Relaxed structures: Pt2Si

In Pt2Si, one Si atom in 9 (9-fold site) was replaced by Cr or Pb. All runs used one cell of 27 atoms, in which the atoms and the lattice relaxed.

Pt2Si (P31m), relaxed in LDA (our DFT code):
{"group": "P31m", "cell": {"a": 6.449, "c": 3.53}, "sites": [["Pt", "3c", 0, 0.2776, 0.4995], ["Pt", "3c", 0, 0.619, 0.9994], ["Si", "1a", 0, 0, 0.9998], ["Si", "2b", "1/3", "2/3", 0.5018]]}

Pt2Si (P31m), relaxed in MS0 (VASP):
{"group": "P31m", "cell": {"a": 6.471, "c": 3.522}, "sites": [["Pt", "3c", 0, 0.2783, 0.4992], ["Pt", "3c", 0, 0.62, 0.9992], ["Si", "1a", 0, 0, 0.9996], ["Si", "2b", "1/3", "2/3", 0.5025]]}

Cr substituting for Si (9-fold site) in Pt2Si (P31m), 1 in 9, spin-polarized, relaxed in PBEsol (VASP):
{"group": "R3m", "cell": {"a": 11.421, "c": 10.368}, "sites": [["Cr", "3a", 0, 0, 0.0293], ["Pt", "9b", 0.0883, 0.1767, 0.8454], ["Pt", "9b", 0.0896, 0.1793, 0.4922], ["Pt", "9b", 0.1076, 0.2152, 0.1555], ["Pt", "9b", 0.2018, 0.4037, 0.6746], ["Pt", "9b", 0.2096, 0.4192, 0.3368], ["Pt", "9b", 0.2122, 0.4244, 0.9819], ["Si", "3a", 0, 0, 0.3037], ["Si", "3a", 0, 0, 0.668], ["Si", "18c", 0.0127, 0.3378, 0.5067]]}

Cr substituting for Si (9-fold site) in Pt2Si (P31m), 1 in 9, spin-polarized, relaxed in LDA (our DFT code):
{"group": "R3m", "cell": {"a": 11.339, "c": 10.324}, "sites": [["Cr", "3a", 0, 0, 0.0284], ["Pt", "9b", 0.0883, 0.1766, 0.8458], ["Pt", "9b", 0.0901, 0.1801, 0.4924], ["Pt", "9b", 0.1072, 0.2144, 0.1552], ["Pt", "9b", 0.2023, 0.4046, 0.6744], ["Pt", "9b", 0.2097, 0.4195, 0.3364], ["Pt", "9b", 0.2123, 0.4247, 0.9825], ["Si", "3a", 0, 0, 0.3046], ["Si", "3a", 0, 0, 0.6672], ["Si", "18c", 0.0124, 0.3379, 0.5067]]}

Cr substituting for Si (9-fold site) in Pt2Si (P31m), 1 in 9, spin-polarized, relaxed in r2SCAN (our DFT code) (doubtful):
{"group": "R3m", "cell": {"a": 11.352, "c": 10.771}, "sites": [["Cr", "3a", 0, 0, 0.019], ["Pt", "9b", 0.0906, 0.1812, 0.488], ["Pt", "9b", 0.0912, 0.1824, 0.8348], ["Pt", "9b", 0.1063, 0.2126, 0.1545], ["Pt", "9b", 0.2023, 0.4047, 0.6667], ["Pt", "9b", 0.2101, 0.4202, 0.3313], ["Pt", "9b", 0.2115, 0.4231, 0.9813], ["Si", "3a", 0, 0, 0.3062], ["Si", "3a", 0, 0, 0.6662], ["Si", "18c", 0.0096, 0.3355, 0.5231]]}

Cr substituting for Si (9-fold site) in Pt2Si (P31m), 1 in 9, spin-polarized, relaxed in MS0 (VASP):
{"group": "R3m", "cell": {"a": 11.377, "c": 10.342}, "sites": [["Cr", "3a", 0, 0, 0.0261], ["Pt", "9b", 0.0897, 0.1793, 0.4927], ["Pt", "9b", 0.0906, 0.1812, 0.8411], ["Pt", "9b", 0.1067, 0.2134, 0.1581], ["Pt", "9b", 0.2026, 0.4053, 0.6715], ["Pt", "9b", 0.2095, 0.419, 0.3363], ["Pt", "9b", 0.2118, 0.4236, 0.9847], ["Si", "3a", 0, 0, 0.306], ["Si", "3a", 0, 0, 0.6698], ["Si", "18c", 0.0112, 0.3366, 0.5075]]}

Cr substituting for Si (9-fold site) in Pt2Si (P31m), 1 in 9, spin-polarized, relaxed in HSE06 (our DFT code) (doubtful):
{"group": "R3m", "cell": {"a": 11.356, "c": 10.614}, "sites": [["Cr", "3a", 0, 0, 0.0242], ["Pt", "9b", 0.0896, 0.1792, 0.4908], ["Pt", "9b", 0.0904, 0.1808, 0.8381], ["Pt", "9b", 0.1068, 0.2135, 0.157], ["Pt", "9b", 0.2016, 0.4031, 0.6688], ["Pt", "9b", 0.2095, 0.419, 0.335], ["Pt", "9b", 0.2114, 0.4229, 0.9821], ["Si", "3a", 0, 0, 0.3071], ["Si", "3a", 0, 0, 0.6683], ["Si", "18c", 0.0112, 0.3365, 0.5141]]}

Cr substituting for Si (9-fold site) in Pt2Si (P31m), 1 in 9, spin-polarized, relaxed in HSE12s (our DFT code) (doubtful):
{"group": "R3m", "cell": {"a": 11.315, "c": 10.639}, "sites": [["Cr", "3a", 0, 0, 0.0225], ["Pt", "9b", 0.0895, 0.179, 0.4909], ["Pt", "9b", 0.0907, 0.1814, 0.8366], ["Pt", "9b", 0.1059, 0.2117, 0.1581], ["Pt", "9b", 0.2013, 0.4026, 0.6675], ["Pt", "9b", 0.2092, 0.4185, 0.3347], ["Pt", "9b", 0.2108, 0.4215, 0.9831], ["Si", "3a", 0, 0, 0.309], ["Si", "3a", 0, 0, 0.6682], ["Si", "18c", 0.0106, 0.3362, 0.5146]]}

Pb substituting for Si (9-fold site) in Pt2Si (P31m), 1 in 9, relaxed in PBEsol (VASP):
{"group": "R3m", "cell": {"a": 11.476, "c": 10.62}, "sites": [["Pb", "3a", 0, 0, 0.0118], ["Pt", "9b", 0.0878, 0.1757, 0.5024], ["Pt", "9b", 0.1003, 0.2006, 0.8349], ["Pt", "9b", 0.1036, 0.2072, 0.1796], ["Pt", "9b", 0.1998, 0.3996, 0.661], ["Pt", "9b", 0.2087, 0.4173, 0.0021], ["Pt", "9b", 0.2095, 0.4191, 0.3443], ["Si", "3a", 0, 0, 0.3258], ["Si", "3a", 0, 0, 0.6798], ["Si", "18c", 0.0038, 0.3423, 0.1516]]}

Pb substituting for Si (9-fold site) in Pt2Si (P31m), 1 in 9, relaxed in LDA (our DFT code):
{"group": "R3m", "cell": {"a": 11.408, "c": 10.574}, "sites": [["Pb", "3a", 0, 0, 0.0134], ["Pt", "9b", 0.0885, 0.177, 0.5033], ["Pt", "9b", 0.1006, 0.2012, 0.8366], ["Pt", "9b", 0.1046, 0.2092, 0.1793], ["Pt", "9b", 0.2, 0.4001, 0.6621], ["Pt", "9b", 0.2097, 0.4194, 0.002], ["Pt", "9b", 0.2101, 0.4201, 0.3449], ["Si", "3a", 0, 0, 0.326], ["Si", "3a", 0, 0, 0.6802], ["Si", "18c", 0.0034, 0.3422, 0.1493]]}

Pb substituting for Si (9-fold site) in Pt2Si (P31m), 1 in 9, relaxed in r2SCAN (our DFT code):
{"group": "R3m", "cell": {"a": 11.42, "c": 11.019}, "sites": [["Pb", "3a", 0, 0, 0.0188], ["Pt", "9b", 0.0919, 0.1838, 0.5064], ["Pt", "9b", 0.1002, 0.2004, 0.8424], ["Pt", "9b", 0.1047, 0.2094, 0.1861], ["Pt", "9b", 0.1993, 0.3985, 0.6688], ["Pt", "9b", 0.2095, 0.419, 0.0079], ["Pt", "9b", 0.2116, 0.4232, 0.3464], ["Si", "3a", 0, 0, 0.3341], ["Si", "3a", 0, 0, 0.6771], ["Si", "18c", 0.0013, 0.3379, 0.1326]]}

Pb substituting for Si (9-fold site) in Pt2Si (P31m), 1 in 9, relaxed in MS0 (VASP):
{"group": "R3m", "cell": {"a": 11.443, "c": 10.537}, "sites": [["Pb", "3a", 0, 0, 0.0104], ["Pt", "9b", 0.0877, 0.1753, 0.5017], ["Pt", "9b", 0.1008, 0.2016, 0.8334], ["Pt", "9b", 0.1039, 0.2077, 0.1784], ["Pt", "9b", 0.2, 0.4001, 0.6597], ["Pt", "9b", 0.209, 0.4179, 0.0012], ["Pt", "9b", 0.2096, 0.4191, 0.3433], ["Si", "3a", 0, 0, 0.3246], ["Si", "3a", 0, 0, 0.6796], ["Si", "18c", 0.0041, 0.3428, 0.1554]]}

Pb substituting for Si (9-fold site) in Pt2Si (P31m), 1 in 9, relaxed in HSE06 (our DFT code):
{"group": "R3m", "cell": {"a": 11.419, "c": 10.776}, "sites": [["Pb", "3a", 0, 0, 0.012], ["Pt", "9b", 0.0887, 0.1774, 0.5024], ["Pt", "9b", 0.0992, 0.1984, 0.8352], ["Pt", "9b", 0.1026, 0.2051, 0.1806], ["Pt", "9b", 0.1995, 0.3989, 0.6628], ["Pt", "9b", 0.2078, 0.4156, 0.0033], ["Pt", "9b", 0.2092, 0.4184, 0.344], ["Si", "3a", 0, 0, 0.3288], ["Si", "3a", 0, 0, 0.6771], ["Si", "18c", 0.003, 0.341, 0.1496]]}

Pb substituting for Si (9-fold site) in Pt2Si (P31m), 1 in 9, relaxed in HSE12s (our DFT code):
{"group": "R3m", "cell": {"a": 11.38, "c": 10.764}, "sites": [["Pb", "3a", 0, 0, 0.0106], ["Pt", "9b", 0.0883, 0.1766, 0.5018], ["Pt", "9b", 0.0988, 0.1977, 0.8339], ["Pt", "9b", 0.1017, 0.2034, 0.1803], ["Pt", "9b", 0.1993, 0.3985, 0.6618], ["Pt", "9b", 0.2071, 0.4141, 0.0033], ["Pt", "9b", 0.2086, 0.4172, 0.3434], ["Si", "3a", 0, 0, 0.3289], ["Si", "3a", 0, 0, 0.6763], ["Si", "18c", 0.0033, 0.3412, 0.1518]]}
